Relaxed structures: LaNiO3

In LaNiO3, every Ni atom was replaced by V or Co. Each began in the structure of LaNiO3, and the atoms and the lattice relaxed within its symmetry.

LaNiO3 (R-3c), relaxed in AM05 (SIESTA):
{"group": "R-3c", "cell": {"a": 5.412, "c": 12.954}, "sites": [["La", "6a", 0, 0, 0.25], ["Ni", "6b", 0, 0, 0], ["O", "18e", 0, 0.4535, 0.25]]}

LaVO3 (R-3c), spin-polarized, relaxed in PBEsol (GPAW):
{"group": "R-3c", "cell": {"a": 5.551, "c": 13.24}, "sites": [["La", "6a", 0, 0, 0.25], ["O", "18e", 0, 0.4327, 0.25], ["V", "6b", 0, 0, 0]]}

LaVO3 (R-3c), spin-polarized, relaxed in AM05 (SIESTA):
{"group": "R-3c", "cell": {"a": 5.532, "c": 13.251}, "sites": [["La", "6a", 0, 0, 0.25], ["O", "18e", 0, 0.4388, 0.25], ["V", "6b", 0, 0, 0]]}

LaVO3 (R-3c), held on the lattice of LaNiO3, spin-polarized, relaxed in r2SCAN (VASP):
{"group": "R-3c", "cell": {"a": 5.431, "c": 13.07}, "sites": [["La", "6a", 0, 0, 0.25], ["O", "18e", 0, 0.4382, 0.25], ["V", "6b", 0, 0, 0]]}

LaVO3 (R-3c), held on the lattice of LaNiO3, spin-polarized, relaxed in PBEsol (GPAW):
{"group": "R-3c", "cell": {"a": 5.416, "c": 12.954}, "sites": [["La", "6a", 0, 0, 0.25], ["O", "18e", 0, 0.445, 0.25], ["V", "6b", 0, 0, 0]]}

LaVO3 (R-3c), held on the lattice of LaNiO3, spin-polarized, relaxed in AM05 (SIESTA) (doubtful):
{"group": "R-3c", "cell": {"a": 5.412, "c": 12.954}, "sites": [["La", "6a", 0, 0, 0.25], ["O", "18e", 0, 0.4733, 0.25], ["V", "6b", 0, 0, 0]]}
